Hexagonal Mo2SnC from first principles

This crystal was built from Mo2GaC (P-6m2) by replacing Ga by Sn.

r2SCAN: meta-GGA DFT (our DFT code), gave the structure
PBEsol: plane-wave DFT (our DFT code), relaxed for itself

Computing times, on virtual CPUs of a shared AMD EPYC server
Method | k-points | One run
r2SCAN (our DFT code) | 15×15×5 | 30 s on 1 CPU
PBEsol (our DFT code) | 15×15×5 | 19 s on 1 CPU
mBEEF (VASP) | 15×15×5 | not given
SCAN (VASP) | 15×15×5 | not given
HSE06 (our DFT code) | 12×12×4 | 65 s on 2 CPUs
PBEsol+DMFT (w2dynamics) | 24×24×8 | not given
One run is the wall time to compute the 4-atom cell from scratch, at fixed geometry with those k-points, plus any analysis of its bands, orbitals and charges, which differs between methods. DMFT's k-points and times are for primitive cells, which can have fewer atoms, and one run covers its bands and all the iterations of its loop.

The formation energy's elemental references include diamond-cubic C. The plasma energy is the unscreened one, from the bands' slopes on the Fermi surface, which was sampled on a fine grid of its own, and not on the k-mesh. It is not the plasmon's energy, which is shifted by transitions between bands. Among metals that have been measured, Drude fits to optical data mostly come within 10% of such values for simple and noble metals. They are up to about 40% lower for transition metals and their compounds, and lower still for strongly correlated ones. The mean over directions is a root mean square. The resistivity is only the part that phonons cause in a perfect, ordered crystal, by the Boltzmann equation with harmonic phonons and no thermal expansion. ABINIT's is scaled to our DFT code's PBEsol plasma energy. In tests, half of 74 compounds measured 1.1 to 2 times r2SCAN's value, or 1.2 to 2.1 times PBEsol's, in part from their defects. A quarter measured more, carbides often several times as much, and a few about a third less than was computed. With a mean free path under about 3 nm a real metal's resistivity begins to saturate. That is left out, and may be why PBEsol puts titanium's and vanadium's about 25% high. The mean over directions is the inverse of the mean conductivity, and is near a polycrystal's value.

The crystal is hexagonal, P-6m2 (No. 187), with a = 3.032 Å, c = 7.283 Å. Its sites are C 1f (2/3, 1/3, 1/2); Sn 1c (1/3, 2/3, 0); Mo 2g (0, 0, 0.318).

At 0 K, r2SCAN finds an imaginary vibration in a supercell of 576 atoms, which may only come from too few k-points, though PBEsol finds no imaginary vibration in a supercell of 200 atoms. In r2SCAN it is unstable against its elements.

Method | Formation energy (eV/atom) | Volume per atom (Å³) | Resistivity from phonons at 300 K (mean over directions), in μΩ cm | Drude plasma energy (mean over directions), in eV
r2SCAN | 0.208 | 14.50 | n/a | 5.55
PBEsol | 0.132 | 14.21 | 45.9 | 5.58

It has no band gap in r2SCAN, and the states at the Fermi level are mainly Mo d. It has none in HSE06 either. In ABINIT, PBEsol gives a resistivity from phonons at 300 K (mean over directions) of 53.7 μΩ cm (while in our DFT code it gives 45.9 μΩ cm). Dynamical mean-field theory (PBEsol+DMFT in w2dynamics; U = 3.2 eV and J = 0.53 eV on Mo d) describes the paramagnet at 600 K. Such results depend on U and J. The paramagnet is a Fermi liquid. It has a mass enhancement of 1.1 and no large unscreened d moment.